Relaxed structures: WVS4

In WVS4, every W atom was replaced by Nb, Mo or Re. Each began in the structure of WVS4, and the atoms and the lattice relaxed within its symmetry.

NbVS4 (P-6m2), spin-polarized, relaxed in PBE+D3(BJ) (VASP):
{"group": "P-6m2", "cell": {"a": 3.229, "c": 11.7}, "sites": [["Nb", "1e", "2/3", "1/3", 0], ["S", "2g", 0, 0, 0.1358], ["S", "2i", "2/3", "1/3", 0.3754], ["V", "1b", 0, 0, 0.5]]}
